Relaxed structures: MgZn5S5Se

One point defect at a time was put into MgZn5S5Se: S vacancy (site 4 of 5); Zn interstitial. The perfect cell has 36 atoms. Its lattice was held, and the atoms relaxed.

MgZn5S5Se (R3m), relaxed in HSE06:
{"group": "R3m", "cell": {"a": 3.895, "c": 57.354}, "sites": [["Mg", "3a", 0, 0, 0.9996], ["S", "3a", 0, 0, 0.1817], ["S", "3a", 0, 0, 0.4022], ["S", "3a", 0, 0, 0.5691], ["S", "3a", 0, 0, 0.6814], ["S", "3a", 0, 0, 0.9567], ["Se", "3a", 0, 0, 0.7923], ["Zn", "3a", 0, 0, 0.2227], ["Zn", "3a", 0, 0, 0.4431], ["Zn", "3a", 0, 0, 0.6101], ["Zn", "3a", 0, 0, 0.7224], ["Zn", "3a", 0, 0, 0.8353]]}

A neutral S vacancy (site 4 of 5) in MgZn5S5Se (R3m), 36-atom cell, relaxed in HSE06:
35
Lattice="-5.8423 -3.3731 0 -5.8423 3.3731 0 1.9474 -1.1244 -19.1181" pbc="T T T"
Mg -5.677 -1.029 -18.997
Mg -2.113 -1.029 -18.995
Mg -3.895 2.058 -18.997
S -7.79 0 -18.299
S 0 0 -18.299
Zn -3.894 0 -16.363
Zn -7.79 0 -15.937
Zn 0 0 -15.937
S -3.895 -2.193 -15.276
S -5.794 1.096 -15.277
S -1.995 1.096 -15.276
Zn -3.895 -2.221 -12.907
Zn -5.818 1.111 -12.91
Zn -1.971 1.111 -12.907
Se -7.789 0.001 -11.983
Se 0 -0.001 -11.983
Se -3.896 0 -11.927
Zn -7.788 0.001 -9.486
Zn 0 -0.002 -9.486
Zn -3.897 0.001 -9.448
S -9.734 -1.117 -8.692
S -5.847 -1.131 -8.692
S -1.946 -1.125 -8.692
Zn -9.726 -1.115 -6.318
Zn -5.845 -1.139 -6.318
Zn -1.955 -1.12 -6.318
S -5.84 1.123 -5.574
S -3.895 -2.247 -5.515
S -1.949 1.123 -5.515
Zn -5.842 1.124 -3.228
Zn -3.895 -2.248 -3.13
Zn -1.948 1.124 -3.13
S -7.76 0.018 -2.367
S -3.925 0.018 -2.365
S 0 -0.035 -2.367

A neutral S vacancy (site 4 of 5) in MgZn5S5Se (R3m), 36-atom cell, relaxed in PBEsol (doubtful: it relaxed to a cell whose proportions differ from the given one's by over 8%):
35
Lattice="-5.7748 -3.3341 0 -5.7748 3.3341 0 1.9249 -1.1114 -18.9358" pbc="T T T"
Mg -5.578 -0.997 -18.799
Mg -2.123 -0.997 -18.796
Mg -3.85 1.995 -18.799
S -7.7 0 -18.11
S 0 0 -18.11
Zn -3.849 0 -16.211
Zn -5.774 -3.334 -15.78
Zn -7.7 -0.001 -15.78
S -3.85 -2.161 -15.128
S -5.721 1.08 -15.13
S -1.978 1.08 -15.128
Zn -3.85 -2.192 -12.787
Zn -5.748 1.096 -12.791
Zn -1.952 1.096 -12.787
Se -7.699 0.001 -11.868
Se 0 -0.001 -11.868
Se -3.851 0.001 -11.803
Zn -7.698 0.001 -9.395
Zn 0 -0.002 -9.395
Zn -3.852 0.001 -9.349
S -9.621 -1.102 -8.61
S -5.781 -1.119 -8.61
S -1.923 -1.113 -8.61
Zn -9.612 -1.1 -6.261
Zn -5.778 -1.128 -6.261
Zn -1.933 -1.106 -6.261
S -3.85 -2.22 -5.466
S -5.772 1.11 -5.534
S -1.927 1.11 -5.466
Zn -5.774 1.111 -3.215
Zn -3.85 -2.222 -3.106
Zn -1.926 1.111 -3.106
S -7.668 0.018 -2.357
S -3.882 0.018 -2.354
S 0 -0.037 -2.357

A neutral S vacancy (site 4 of 5) in MgZn5S5Se (R3m), 36-atom cell, relaxed in r2SCAN:
35
Lattice="-5.8085 -3.3535 0 -5.8085 3.3535 0 1.9362 -1.1178 -19.0263" pbc="T T T"
Mg -5.639 -1.02 -18.893
Mg -2.106 -1.02 -18.891
Mg -3.872 2.04 -18.893
S -7.745 0 -18.195
S 0 0 -18.195
Zn -3.872 0 -16.339
Zn -7.745 0 -15.842
Zn 0 0 -15.842
S -3.872 -2.171 -15.2
S -5.753 1.086 -15.202
S -1.992 1.086 -15.2
Zn -5.781 1.102 -12.851
Zn -3.872 -2.204 -12.847
Zn -1.963 1.102 -12.847
Se -7.744 0.001 -11.926
Se -3.873 0.001 -11.863
Se 0 -0.001 -11.926
Zn -7.743 0.001 -9.444
Zn -3.874 0.001 -9.399
Zn 0 -0.002 -9.444
S -9.677 -1.109 -8.651
S -5.814 -1.125 -8.651
S -1.934 -1.119 -8.651
Zn -9.669 -1.107 -6.292
Zn -5.812 -1.133 -6.292
Zn -1.944 -1.113 -6.292
S -5.806 1.117 -5.554
S -3.872 -2.233 -5.49
S -1.938 1.117 -5.49
Zn -5.808 1.118 -3.224
Zn -3.872 -2.235 -3.12
Zn -1.937 1.118 -3.12
S -7.713 0.018 -2.359
S -3.904 0.018 -2.357
S 0 -0.036 -2.359

A neutral Zn interstitial in MgZn5S5Se (R3m), 36-atom cell, relaxed in HSE06:
37
Lattice="-5.8423 -3.3731 0 -5.8423 3.3731 0 1.9474 -1.1244 -19.1181" pbc="T T T"
Mg -5.926 -1.173 -19.004
Mg -1.948 -1.027 -19.004
Mg -3.811 2.2 -19.004
S -3.99 -0.055 -18.151
S 0.095 -0.055 -18.152
S -7.79 0.11 -18.151
Zn -7.79 0.028 -15.832
Zn -3.919 -0.014 -15.832
Zn 0.024 -0.014 -15.832
S -3.895 -2.249 -15.078
S -5.842 1.124 -15.078
S -1.947 1.124 -15.147
Zn -3.895 -2.249 -12.766
Zn -5.842 1.125 -12.766
Zn -1.948 1.125 -12.824
Se -7.789 -0.01 -11.894
Se -3.886 0.004 -11.894
Se -0.011 0.006 -11.894
Zn -7.786 -0.003 -9.463
Zn -3.891 -0.002 -9.463
Zn -0.008 0.004 -9.463
S -5.84 -1.123 -8.729
S -1.947 -1.128 -8.729
S -3.898 2.25 -8.75
Zn -5.842 -1.124 -6.406
Zn -1.947 -1.125 -6.406
Zn -3.895 2.249 -6.435
S -3.895 -2.26 -5.685
S -5.832 1.13 -5.685
S -1.957 1.13 -5.687
Zn -3.895 -2.26 -3.373
Zn -5.832 1.13 -3.373
Zn -1.957 1.13 -3.374
S -3.895 -0.067 -2.552
S -7.732 0.033 -2.552
S -0.058 0.034 -2.551
Zn -3.895 2.249 -1.443

A neutral Zn interstitial in MgZn5S5Se (R3m), 36-atom cell, relaxed in PBEsol (doubtful: it relaxed to a cell whose proportions differ from the given one's by over 8%):
37
Lattice="-5.7748 -3.3341 0 -5.7748 3.3341 0 1.9249 -1.1114 -18.9358" pbc="T T T"
Mg -5.838 -1.147 -18.852
Mg -1.925 -1.039 -18.852
Mg -3.787 2.187 -18.852
S -3.925 -0.043 -17.962
S 0.075 -0.043 -17.963
S -7.7 0.087 -17.962
Zn -7.699 0.023 -15.668
Zn -3.87 -0.012 -15.668
Zn 0.02 -0.012 -15.669
S -1.925 1.111 -14.99
S -3.85 -2.223 -14.93
S -5.774 1.112 -14.93
Zn -1.926 1.112 -12.694
Zn -3.85 -2.224 -12.643
Zn -5.774 1.112 -12.643
Se -7.698 -0.009 -11.771
Se -3.842 0.003 -11.771
Se -0.011 0.006 -11.771
Zn -7.695 -0.001 -9.364
Zn -3.846 -0.004 -9.364
Zn -0.009 0.005 -9.364
S -3.852 2.224 -8.671
S -5.772 -1.11 -8.641
S -1.925 -1.114 -8.641
Zn -3.85 2.223 -6.381
Zn -5.774 -1.111 -6.34
Zn -1.925 -1.112 -6.34
S -3.85 -2.237 -5.636
S -5.762 1.119 -5.636
S -1.937 1.118 -5.638
Zn -3.85 -2.255 -3.347
Zn -5.747 1.127 -3.347
Zn -1.953 1.127 -3.349
S -3.85 -0.08 -2.539
S -7.631 0.04 -2.539
S -0.07 0.04 -2.539
Zn -3.85 2.223 -1.453

A neutral Zn interstitial in MgZn5S5Se (R3m), 36-atom cell, relaxed in r2SCAN:
37
Lattice="-5.8085 -3.3535 0 -5.8085 3.3535 0 1.9362 -1.1178 -19.0263" pbc="T T T"
Mg -5.904 -1.173 -18.919
Mg -1.936 -1.007 -18.919
Mg -3.777 2.18 -18.919
S -1.936 -3.236 -18.051
S -3.974 -0.059 -18.051
S 0.102 -0.059 -18.051
Zn -7.744 0.029 -15.748
Zn -3.897 -0.015 -15.748
Zn 0.025 -0.015 -15.748
S -1.936 1.118 -15.068
S -3.872 -2.236 -14.996
S -5.808 1.118 -14.996
Zn -1.937 1.118 -12.761
Zn -3.873 -2.237 -12.7
Zn -5.808 1.118 -12.7
Se -7.744 -0.011 -11.831
Se -3.863 0.004 -11.831
Se -0.011 0.007 -11.831
Zn -7.741 -0.003 -9.415
Zn -3.868 -0.002 -9.415
Zn -0.008 0.005 -9.415
S -5.805 -1.116 -8.687
S -1.936 -1.121 -8.687
S -3.875 2.237 -8.709
Zn -5.808 -1.118 -6.378
Zn -1.936 -1.119 -6.378
Zn -3.873 2.236 -6.409
S -3.872 -2.248 -5.663
S -5.798 1.124 -5.663
S -1.946 1.123 -5.666
Zn -3.872 -2.247 -3.366
Zn -5.799 1.124 -3.366
Zn -1.946 1.123 -3.368
S -3.872 -0.065 -2.548
S -7.689 0.032 -2.548
S -0.057 0.033 -2.548
Zn -3.872 2.236 -1.463
